Triclinic Na2CuAsO4 from first principles

Na2CuAsO4 was modelled from Ag2CuAsO4 (P1) by replacing Ag by Na.

r2SCAN: meta-GGA DFT (VASP), gave the structure
B1WC: hybrid DFT (VASP), at the r2SCAN geometry
PBEsol: plane-wave DFT (VASP), relaxed for itself
MS2: meta-GGA DFT (VASP), at the r2SCAN geometry

Computing times, on virtual CPUs of a shared Intel Xeon server
Method | k-points | One run
r2SCAN (VASP) | 6×6×6 | not given
r2SCAN (GPAW) | 6×6×6 | 7.2 min on 8 CPUs
PBEsol (VASP) | 6×6×6 | not given
MS2 (VASP) | 6×6×6 | not given
HSE06 (VASP) | 3×3×3 | not given
B1WC (VASP) | 3×3×4 | not given
One run is the wall time to compute the 8-atom cell from scratch, at fixed geometry with those k-points, plus any analysis of its bands, orbitals and charges, which differs between methods. Semilocal runs correct the energies, forces and stresses of HSE06 (VASP) for a coarse k-mesh, and a single run's time leaves them out.

B1WC is a global hybrid on the Wu-Cohen GGA, made for ferroelectric oxides.

Triclinic, P1 (No. 1), with a = 4.922 Å, b = 4.966 Å, c = 5.582 Å, α = 115.1°, β = 116.0°, γ = 90.7°
O (0.664, 0.213, 0.722), (0.861, 0.981, 0.297), (0.110, 0.592, 0.739), (0.487, 0.403, 0.282)
Cu (0.576, 0.562, 0.009)
As (0.780, 0.302, 0.511)
Na (0.033, 0.045, 0.005), (0.278, 0.786, 0.501)

Na has 4 O at 2.26 to 2.33 Å; Cu has 4 O at 2.00 to 2.17 Å; As has 4 O at 1.71 to 1.72 Å.

Property | r2SCAN | B1WC | PBEsol | MS2
Band gap (eV) | 0.71 | 1.94 | 0.38 | 0.52
Formation energy (eV/atom) | −1.514 | n/a | −1.377 | n/a
Volume per atom (Å³) | 13.47 | n/a | 13.55 | n/a
Harmonic-mean electron mass (m_e) | 0.507 | n/a | 0.560 | n/a

In r2SCAN the gap is indirect; the valence edge is mainly Cu d. TASK in the program GPAW has no result, as it didn't converge within the allowed steps.

The hybrid HSE06 in the program VASP and the machine-learned potential MACE-MPA-0 relax the crystal into a higher symmetry, or very nearly so.